Hf2TiRu3Fe3Si3 (Imm2)

Hf2TiRu3Fe3Si3 was modelled from TiRuFeGe (F-43m) by replacing 66.7% of the Ti by Hf in an ordered pattern, then replacing Ge by Si.

The geometry is from r2SCAN (our DFT code, 500 eV cutoff) under symmetry constraints. Single-point runs followed with the hybrid HSE06 (VASP). Values from PBEsol (our DFT code) and the machine-learned potential SevenNet-0 follow a separate relaxation.

Computing times, on virtual CPUs of a shared AMD EPYC server
Method | k-points | One run
r2SCAN (our DFT code) | 7×7×7 | 3.1 min on 1 CPU
PBEsol (our DFT code) | 7×7×7 | 1.8 min on 1 CPU
r2SCAN (our DFT code, second run) | 7×7×7 | 98 s on 1 CPU
SCAN+rVV10 (VASP) | 7×7×7 | not given
B1WC (VASP) | 4×4×4 | not given
HSE06 (VASP) | 4×4×4 | not given
SevenNet-0 | n/a | under 1 s on 1 CPU
One run is the wall time to compute the 12-atom cell from scratch, at fixed geometry with those k-points, plus any analysis of its bands, orbitals and charges, which differs between methods.

The properties listed below are for a state with no moment on Fe.

The crystal is orthorhombic (Imm2). Its primitive cell in POSCAR format:
Hf2TiRu3Fe3Si3
1.0
2.9753 -2.1039 -2.1039
0 4.2153 -4.2153
2.9793 2.1029 6.3182
Hf Ti Fe Si Ru
2 1 3 3 3
Direct
0.0004 0.0002 0.0007
0.333 0.3328 0.666
0.6667 0.667 0.3333
0.5031 0.7487 0.0063
0.8302 0.0758 0.6604
0.1667 0.4248 0.3333
0.0022 0.5028 0.0044
0.3311 0.8317 0.6623
0.6667 0.1649 0.3333
0.5035 0.2587 0.007
0.8298 0.585 0.6597
0.1667 0.9076 0.3333

At 0 K, r2SCAN finds no imaginary vibration at the zone centre.

Property | r2SCAN | HSE06 | PBEsol | SevenNet-0
Band gap (eV) | 0.59 | 1.59 | 0.25 | n/a
Formation energy (eV/atom) | −0.596 | n/a | −0.706 | −0.673
Volume per atom (Å³) | 13.21 | n/a | 13.05 | 13.49
Bulk modulus (GPa) | n/a | n/a | 242 | 202
Harmonic-mean hole mass (m_e) | 0.28 | n/a | n/a | n/a
Shear modulus (GPa) | n/a | n/a | 119 | 43

In r2SCAN the conduction edge is mainly Fe d and Ru d.